Relaxed structures: Ta4AlW5

Biaxial strain was applied to Ta4AlW5 in the (001) plane. Positive strain is tensile. The atoms and the rest of the lattice relaxed, so that the only stress is the imposed one.

Ta4AlW5 (P4/mmm), relaxed in OFR2 (VASP):
{"group": "P4/mmm", "cell": {"a": 3.267, "c": 15.325}, "sites": [["Al", "1a", 0, 0, 0], ["Ta", "2g", 0, 0, 0.1899], ["Ta", "2g", 0, 0, 0.3966], ["W", "1d", 0.5, 0.5, 0.5], ["W", "2h", 0.5, 0.5, 0.0883], ["W", "2h", 0.5, 0.5, 0.2937]]}

Ta4AlW5 (P4/mmm), relaxed in TPSS (VASP):
{"group": "P4/mmm", "cell": {"a": 3.27, "c": 15.372}, "sites": [["Al", "1a", 0, 0, 0], ["Ta", "2g", 0, 0, 0.1901], ["Ta", "2g", 0, 0, 0.3966], ["W", "1d", 0.5, 0.5, 0.5], ["W", "2h", 0.5, 0.5, 0.0883], ["W", "2h", 0.5, 0.5, 0.2936]]}

Ta4AlW5 (P4/mmm), -1% biaxial strain in the (001) plane, relaxed in r2SCAN (our DFT code):
{"group": "P4/mmm", "cell": {"a": 3.245, "c": 15.541}, "sites": [["Al", "1a", 0, 0, 0], ["Ta", "2g", 0, 0, 0.1899], ["Ta", "2g", 0, 0, 0.3965], ["W", "1d", 0.5, 0.5, 0.5], ["W", "2h", 0.5, 0.5, 0.088], ["W", "2h", 0.5, 0.5, 0.2936]]}

Ta4AlW5 (P4/mmm), -1% biaxial strain in the (001) plane, relaxed in PBEsol (our DFT code):
{"group": "P4/mmm", "cell": {"a": 3.228, "c": 15.464}, "sites": [["Al", "1a", 0, 0, 0], ["Ta", "2g", 0, 0, 0.1902], ["Ta", "2g", 0, 0, 0.3967], ["W", "1d", 0.5, 0.5, 0.5], ["W", "2h", 0.5, 0.5, 0.0887], ["W", "2h", 0.5, 0.5, 0.2938]]}

Ta4AlW5 (P4/mmm), -0.5% biaxial strain in the (001) plane, relaxed in r2SCAN (our DFT code):
{"group": "P4/mmm", "cell": {"a": 3.261, "c": 15.462}, "sites": [["Al", "1a", 0, 0, 0], ["Ta", "2g", 0, 0, 0.1898], ["Ta", "2g", 0, 0, 0.3965], ["W", "1d", 0.5, 0.5, 0.5], ["W", "2h", 0.5, 0.5, 0.088], ["W", "2h", 0.5, 0.5, 0.2936]]}

Ta4AlW5 (P4/mmm), -0.5% biaxial strain in the (001) plane, relaxed in PBEsol (our DFT code):
{"group": "P4/mmm", "cell": {"a": 3.245, "c": 15.383}, "sites": [["Al", "1a", 0, 0, 0], ["Ta", "2g", 0, 0, 0.1901], ["Ta", "2g", 0, 0, 0.3967], ["W", "1d", 0.5, 0.5, 0.5], ["W", "2h", 0.5, 0.5, 0.0887], ["W", "2h", 0.5, 0.5, 0.2938]]}

Ta4AlW5 (P4/mmm), +0.5% biaxial strain in the (001) plane, relaxed in r2SCAN (our DFT code):
{"group": "P4/mmm", "cell": {"a": 3.294, "c": 15.319}, "sites": [["Al", "1a", 0, 0, 0], ["Ta", "2g", 0, 0, 0.1898], ["Ta", "2g", 0, 0, 0.3965], ["W", "1d", 0.5, 0.5, 0.5], ["W", "2h", 0.5, 0.5, 0.0882], ["W", "2h", 0.5, 0.5, 0.2936]]}

Ta4AlW5 (P4/mmm), +0.5% biaxial strain in the (001) plane, relaxed in PBEsol (our DFT code):
{"group": "P4/mmm", "cell": {"a": 3.277, "c": 15.238}, "sites": [["Al", "1a", 0, 0, 0], ["Ta", "2g", 0, 0, 0.1901], ["Ta", "2g", 0, 0, 0.3966], ["W", "1d", 0.5, 0.5, 0.5], ["W", "2h", 0.5, 0.5, 0.0888], ["W", "2h", 0.5, 0.5, 0.2937]]}

Ta4AlW5 (P4/mmm), +1% biaxial strain in the (001) plane, relaxed in r2SCAN (our DFT code):
{"group": "P4/mmm", "cell": {"a": 3.31, "c": 15.257}, "sites": [["Al", "1a", 0, 0, 0], ["Ta", "2g", 0, 0, 0.1898], ["Ta", "2g", 0, 0, 0.3965], ["W", "1d", 0.5, 0.5, 0.5], ["W", "2h", 0.5, 0.5, 0.0883], ["W", "2h", 0.5, 0.5, 0.2937]]}

Ta4AlW5 (P4/mmm), +1% biaxial strain in the (001) plane, relaxed in PBEsol (our DFT code):
{"group": "P4/mmm", "cell": {"a": 3.294, "c": 15.178}, "sites": [["Al", "1a", 0, 0, 0], ["Ta", "2g", 0, 0, 0.1901], ["Ta", "2g", 0, 0, 0.3966], ["W", "1d", 0.5, 0.5, 0.5], ["W", "2h", 0.5, 0.5, 0.0888], ["W", "2h", 0.5, 0.5, 0.2937]]}

Ta4AlW5 (P4/mmm), +1% biaxial strain in the (001) plane, relaxed in OFR2 (VASP):
{"group": "P4/mmm", "cell": {"a": 3.3, "c": 15.195}, "sites": [["Al", "1a", 0, 0, 0], ["Ta", "2g", 0, 0, 0.1899], ["Ta", "2g", 0, 0, 0.3965], ["W", "1d", 0.5, 0.5, 0.5], ["W", "2h", 0.5, 0.5, 0.0885], ["W", "2h", 0.5, 0.5, 0.2937]]}

Ta4AlW5 (P4/mmm), +1% biaxial strain in the (001) plane, relaxed in TPSS (VASP):
{"group": "P4/mmm", "cell": {"a": 3.303, "c": 15.242}, "sites": [["Al", "1a", 0, 0, 0], ["Ta", "2g", 0, 0, 0.19], ["Ta", "2g", 0, 0, 0.3965], ["W", "1d", 0.5, 0.5, 0.5], ["W", "2h", 0.5, 0.5, 0.0883], ["W", "2h", 0.5, 0.5, 0.2936]]}

Ta4AlW5 (P4/mmm), +1% biaxial strain in the (001) plane, relaxed in HSE06 (our DFT code):
{"group": "P4/mmm", "cell": {"a": 3.307, "c": 15.245}, "sites": [["Al", "1a", 0, 0, 0], ["Ta", "2g", 0, 0, 0.1896], ["Ta", "2g", 0, 0, 0.3964], ["W", "1d", 0.5, 0.5, 0.5], ["W", "2h", 0.5, 0.5, 0.0879], ["W", "2h", 0.5, 0.5, 0.2938]]}

Ta4AlW5 (P4/mmm), +1% biaxial strain in the (001) plane, other dimensions held, relaxed in r2SCAN (our DFT code):
{"group": "P4/mmm", "cell": {"a": 3.31, "c": 15.39}, "sites": [["Al", "1a", 0, 0, 0], ["Ta", "2g", 0, 0, 0.1897], ["Ta", "2g", 0, 0, 0.3965], ["W", "1d", 0.5, 0.5, 0.5], ["W", "2h", 0.5, 0.5, 0.0882], ["W", "2h", 0.5, 0.5, 0.2937]]}

Ta4AlW5 (P4/mmm), +1% biaxial strain in the (001) plane, other dimensions held, relaxed in PBEsol (our DFT code):
{"group": "P4/mmm", "cell": {"a": 3.294, "c": 15.306}, "sites": [["Al", "1a", 0, 0, 0], ["Ta", "2g", 0, 0, 0.19], ["Ta", "2g", 0, 0, 0.3966], ["W", "1d", 0.5, 0.5, 0.5], ["W", "2h", 0.5, 0.5, 0.0889], ["W", "2h", 0.5, 0.5, 0.2938]]}
